Relaxed structures: MgAl2O4

In MgAl2O4, one Al atom in 12 was replaced by Na, Rh or Ta. All runs used one cell of 42 atoms, in which the atoms and the lattice relaxed.

Na substituting for Al in MgAl2O4 (Cmcm), 1 in 12, spin-polarized, relaxed in r2SCAN:
42
Lattice="4.1934 4.6352 0.0023 -4.1934 4.6352 0.0023 0 0.0048 9.4386" pbc="T T T"
O 1.398 4.606 0.017
Al -0.038 3.358 0.641
Al 2.833 3.358 0.641
Na -2.796 3.494 0.86
O -1.296 2.012 1.017
O 1.398 2.106 1.016
O -0.102 6.647 1.019
Mg 1.398 5.62 2.125
O -0.034 4.168 2.34
O 2.83 4.168 2.34
Mg -0.048 1.112 2.359
Mg -1.35 5.747 2.361
O -2.796 4.444 2.71
O -1.404 2.177 3.703
O 1.398 2.175 3.705
O 0.006 6.812 3.705
Al 0.002 3.427 4.036
Al 2.794 3.427 4.036
Al -2.796 3.365 4.143
O 1.398 4.65 4.702
O -1.377 4.649 4.778
O 4.173 4.649 4.778
Al -2.796 5.9 5.424
Al -0.005 5.893 5.414
Al 2.801 5.893 5.414
O 0.004 2.507 5.754
O -1.402 7.142 5.757
O 1.398 7.123 5.8
Mg 1.398 3.581 7.086
O -2.796 5.071 7.061
O 0.034 5.091 7.051
O 2.761 5.091 7.051
Mg -1.366 3.65 7.186
Mg -0.032 8.285 7.188
O 1.398 6.999 8.255
O 0.014 2.486 8.363
O -1.412 7.121 8.366
Al -2.796 5.829 8.753
Al -0.029 5.843 8.759
Al 2.825 5.843 8.759
O -1.307 4.631 9.277
O 4.102 4.631 9.277

Na substituting for Al in MgAl2O4 (Cmcm), 1 in 12, spin-polarized, relaxed in PBEsol:
42
Lattice="4.1879 4.6455 0.0082 -4.1879 4.6455 0.0082 0 0.0168 9.4771" pbc="T T T"
O 1.396 4.62 0.025
Al -0.034 3.379 0.655
Al 2.826 3.379 0.655
Na -2.792 3.478 0.815
O -1.271 2.014 1.043
O 1.396 2.123 1.026
O -0.125 6.659 1.052
Mg 1.396 5.683 2.187
Mg -0.016 1.104 2.389
O -0.022 4.186 2.363
O 2.814 4.186 2.363
Mg -1.38 5.75 2.397
O -2.792 4.404 2.676
O -1.393 2.175 3.712
O 1.396 2.196 3.725
O -0.003 6.821 3.721
Al -2.792 3.39 4.129
Al 0.002 3.437 4.066
Al 2.79 3.437 4.066
O 1.396 4.668 4.731
O -1.368 4.665 4.81
O 4.16 4.665 4.81
Al -2.792 5.909 5.443
Al 0.001 5.911 5.436
Al 2.791 5.911 5.436
O 0.002 2.514 5.788
O -1.398 7.16 5.796
O 1.396 7.156 5.801
Mg 1.396 3.586 7.116
O -2.792 5.096 7.105
O 0.031 5.103 7.083
O 2.761 5.103 7.083
Mg -1.382 3.635 7.204
Mg -0.014 8.28 7.212
O 1.396 7.041 8.308
O 0.013 2.51 8.4
O -1.409 7.156 8.409
Al -2.792 5.856 8.809
Al -0.002 5.89 8.796
Al 2.794 5.89 8.796
O -1.292 4.674 9.332
O 4.084 4.674 9.332

Rh substituting for Al in MgAl2O4 (Cmcm), 1 in 12, relaxed in r2SCAN:
42
Lattice="4.1892 4.6108 0.0117 -4.1892 4.6108 0.0117 0 0.0239 9.4111" pbc="T T T"
Rh -2.793 3.382 0.671
Al 0.011 3.379 0.691
Al 2.782 3.379 0.691
O -1.335 2.063 1.041
O 1.396 2.123 1.031
O -0.061 6.674 1.052
Mg -0.006 1.043 2.384
O -0.004 4.164 2.366
O 2.797 4.164 2.366
Mg 1.396 5.637 2.356
Mg -1.39 5.654 2.396
O -2.793 4.267 2.492
O -1.397 2.138 3.679
O 1.396 2.146 3.692
O 0.001 6.749 3.691
Al 0.002 3.383 4.03
Al 2.79 3.383 4.03
Al -2.793 3.374 4.058
O 1.396 4.626 4.711
O -1.387 4.619 4.757
O 4.18 4.619 4.757
Al -2.793 5.869 5.419
Al -0.001 5.859 5.404
Al 2.793 5.859 5.404
O -0.001 2.497 5.746
O -1.395 7.107 5.758
O 1.396 7.106 5.754
Mg -1.384 3.613 7.029
Mg -0.012 8.224 7.04
Mg 1.396 3.603 7.072
O -2.793 5.067 7.088
O 0.007 5.07 7.058
O 2.786 5.07 7.058
O 1.396 7.063 8.322
O -0.001 2.514 8.371
O -1.395 7.125 8.383
Al -2.793 5.88 8.743
Al -0.007 5.86 8.713
Al 2.8 5.86 8.713
O 1.396 4.632 9.421
O -1.314 4.675 9.405
O 4.106 4.675 9.405

Rh substituting for Al in MgAl2O4 (Cmcm), 1 in 12, relaxed in PBEsol:
42
Lattice="4.1992 4.6194 0.011 -4.1992 4.6194 0.011 0 0.0225 9.4175" pbc="T T T"
Rh -2.799 3.39 0.665
Al 0.008 3.386 0.691
Al 2.792 3.386 0.691
O -1.348 2.069 1.039
O 1.4 2.124 1.036
O -0.052 6.689 1.05
Mg -0.006 1.04 2.382
O -0.002 4.172 2.368
O 2.802 4.172 2.368
Mg 1.4 5.649 2.352
Mg -1.394 5.659 2.393
O -2.799 4.269 2.482
O -1.4 2.136 3.677
O 1.4 2.142 3.692
O 0 6.755 3.688
Al 0.003 3.387 4.032
Al 2.796 3.387 4.032
Al -2.799 3.378 4.056
O 1.4 4.632 4.716
O -1.392 4.625 4.758
O 4.191 4.625 4.758
Al -2.799 5.878 5.422
Al 0 5.869 5.405
Al 2.8 5.869 5.405
O -0.002 2.504 5.752
O -1.398 7.123 5.763
O 1.4 7.121 5.759
Mg -1.388 3.62 7.031
Mg -0.012 8.239 7.042
Mg 1.4 3.608 7.08
O -2.799 5.076 7.095
O 0.007 5.078 7.063
O 2.793 5.078 7.063
O 1.4 7.086 8.324
O -0.001 2.522 8.377
O -1.398 7.141 8.388
Al -0.005 5.873 8.718
Al 2.805 5.873 8.718
Al -2.799 5.885 8.754
O 1.4 4.641 9.426
O -1.32 4.684 9.422
O 4.12 4.684 9.422

Ta substituting for Al in MgAl2O4 (Cmcm), 1 in 12, spin-polarized, relaxed in r2SCAN:
42
Lattice="4.232 4.6155 0.0319 -4.232 4.6155 0.0319 0 0.0648 9.4569" pbc="T T T"
O 1.411 4.602 0.033
Al 0.053 3.371 0.685
Al 2.768 3.371 0.685
Ta -2.821 3.425 0.774
O -1.27 2.07 1.045
O 1.411 2.115 1.035
O -0.141 6.686 1.077
Mg -0.02 1.103 2.44
O -0.013 4.18 2.39
O 2.835 4.18 2.39
Mg 1.411 5.621 2.442
Mg -1.391 5.718 2.472
O -2.821 4.338 2.586
O -1.411 2.177 3.718
O 1.411 2.191 3.727
O 0.001 6.792 3.75
Al -2.821 3.405 4.129
Al 0.002 3.421 4.072
Al 2.819 3.421 4.072
O 1.411 4.669 4.729
O -1.394 4.658 4.801
O 4.215 4.659 4.801
Al -2.821 5.908 5.469
Al -0.003 5.9 5.46
Al 2.824 5.9 5.46
O 0.002 2.528 5.777
O -1.412 7.143 5.809
O 1.411 7.14 5.812
Mg 1.411 3.635 7.103
Mg -1.392 3.651 7.099
O -2.821 5.089 7.135
O 0.015 5.099 7.098
O 2.806 5.099 7.098
Mg -0.019 8.266 7.13
O 0.02 2.517 8.398
O -1.431 7.132 8.43
O 1.411 7.077 8.4
Al -2.821 5.915 8.785
Al -0.006 5.886 8.769
Al 2.827 5.886 8.769
O -1.239 4.648 9.403
O 4.06 4.648 9.403

Ta substituting for Al in MgAl2O4 (Cmcm), 1 in 12, spin-polarized, relaxed in PBEsol:
42
Lattice="4.2442 4.6239 0.031 -4.2442 4.6239 0.031 0 0.063 9.4631" pbc="T T T"
O 1.415 4.616 0.034
Al 0.053 3.378 0.689
Al 2.776 3.378 0.689
Ta -2.829 3.439 0.759
O -1.287 2.08 1.046
O 1.415 2.116 1.043
O -0.128 6.704 1.077
Mg -0.02 1.099 2.439
O -0.012 4.189 2.392
O 2.841 4.189 2.392
Mg 1.415 5.636 2.431
Mg -1.395 5.723 2.47
O -2.829 4.337 2.574
O -1.414 2.174 3.716
O 1.415 2.188 3.727
O 0 6.798 3.747
Al -2.829 3.406 4.125
Al 0.002 3.426 4.075
Al 2.827 3.426 4.075
O 1.415 4.675 4.736
O -1.399 4.664 4.801
O 4.229 4.664 4.801
Al -2.829 5.916 5.47
Al -0.002 5.909 5.461
Al 2.832 5.909 5.461
O 0.001 2.535 5.784
O -1.416 7.159 5.814
O 1.415 7.154 5.816
Mg 1.415 3.641 7.11
Mg -1.397 3.656 7.099
O -2.829 5.097 7.138
O 0.014 5.107 7.104
O 2.815 5.107 7.104
Mg -0.017 8.28 7.13
O 0.02 2.522 8.406
O -1.435 7.146 8.437
O 1.415 7.097 8.399
Al -2.829 5.92 8.795
Al -0.004 5.898 8.776
Al 2.833 5.898 8.776
O -1.237 4.653 9.419
O 4.067 4.653 9.419
